Cubic Li8Na4Hg3Pb from first principles

Li8Na4Hg3Pb was built from Li2CdPb (Fm-3m) by replacing Cd by Na, then replacing 75% of the Pb by Hg in an ordered pattern.

How was it computed?
Structure relaxed by r2SCAN in the program VASP. Relaxed separately: the machine-learned potential PET-OMat-S.

Computing times, on virtual CPUs of a shared server
Method | k-points | One run
r2SCAN (VASP) | 5×5×5 | not given
r2SCAN (GPAW) | 5×5×5 | 15 min on 8 CPUs
PET-OMat-S | n/a | under 1 s on 1 CPU
One run is the wall time to compute the 16-atom cell from scratch, at fixed geometry with those k-points, plus any analysis of its bands, orbitals and charges, which differs between methods.

The density of states is a broadened average over interpolated bands, and can be 20% or more from the value at the Fermi level itself.

Where are the atoms?
data_Li8Na4Hg3Pb
_symmetry_space_group_name_H-M 'Pm-3m'
_symmetry_Int_Tables_number 221
_cell_length_a 6.88
_cell_length_b 6.88
_cell_length_c 6.88
_cell_angle_alpha 90
_cell_angle_beta 90
_cell_angle_gamma 90
loop_
_atom_site_label
_atom_site_fract_x
_atom_site_fract_y
_atom_site_fract_z
Li1 0.2507 0.2507 0.2507
Na1 0 0 0.5
Na2 0.5 0.5 0.5
Hg1 0 0.5 0.5
Pb1 0 0 0

What does the calculation predict?
Property | Method and value
Formation energy (eV/atom) | r2SCAN gives −0.238, PET-OMat-S gives −0.220
Volume per atom (Å³) | r2SCAN gives 20.35, PET-OMat-S gives 20.97
Bulk modulus (GPa) | PET-OMat-S gives 20
Density of states within 0.4 eV of E_F (states/eV per atom) | r2SCAN gives 0.46

It has no band gap in r2SCAN.

What is known of its stability?
At 0 K, PET-OMat-S finds no imaginary vibration at the zone centre. Its r2SCAN energy of mixing from Li2NaPb and Li2NaHg in the Fm-3m structure is +9 meV/atom.